Crystal record: MgIn2SiSn2 (Ibam)

This crystal was modelled from MgIn2GaSn2 (Ibam) by replacing Ga by Si.

r2SCAN: meta-GGA DFT (our DFT code), gave the structure
PBEsol: plane-wave DFT (our DFT code), relaxed for itself
PET-OMat-S: machine-learned potential, relaxed for itself
SOGGA11: plane-wave DFT (VASP), at the r2SCAN geometry

Computing times, on virtual CPUs of a shared AMD EPYC server
Method | k-points | One run
r2SCAN (our DFT code) | 6×6×6 | 1.8 min on 1 CPU
PBEsol (our DFT code) | 6×6×6 | 56 s on 1 CPU
SOGGA11 (VASP) | 6×6×6 | not given
HSE06 (our DFT code) | 6×6×6 | 57 s on 12 CPUs
PET-OMat-S | n/a | under 1 s on 1 CPU
One run is the wall time to compute the 12-atom cell from scratch, at fixed geometry with those k-points, plus any analysis of its bands, orbitals and charges, which differs between methods.

A machine-learned potential finds that this structure, once disturbed, distorts and gains at least 22 meV per atom. SOGGA11 is a GGA of the Minnesota family, which keeps the gradient expansion to second order and was otherwise fitted to molecules. The density of states is a broadened average over interpolated bands, and can be 20% or more from the value at the Fermi level itself.

Property | Method and value
Formation energy (eV/atom) | r2SCAN gives 0.152, PBEsol gives 0.078, PET-OMat-S gives 0.103
Volume per atom (Å³) | r2SCAN gives 25.48, PBEsol gives 24.63, PET-OMat-S gives 26.34
Density of states within 0.4 eV of E_F (states/eV per atom) | r2SCAN gives 0.34, PBEsol gives 0.39, SOGGA11 gives 0.39
Highest phonon at Γ (cm⁻¹) | PBEsol gives 227, PET-OMat-S gives 209

It has no band gap in r2SCAN. It has none in HSE06 either.

At 0 K, PBEsol finds almost no stiffness against one strain. In r2SCAN it is unstable against its elements.

data_MgIn2SiSn2
_symmetry_space_group_name_H-M 'Ibam'
_symmetry_Int_Tables_number 72
_cell_length_a 6.487
_cell_length_b 14.178
_cell_length_c 6.65
_cell_angle_alpha 90
_cell_angle_beta 90
_cell_angle_gamma 90
loop_
_atom_site_label
_atom_site_fract_x
_atom_site_fract_y
_atom_site_fract_z
Mg1 0 0 0.25
Si1 0 0.5 0.25
In1 0.2305 0.1639 0
Sn1 0.2134 0.3778 0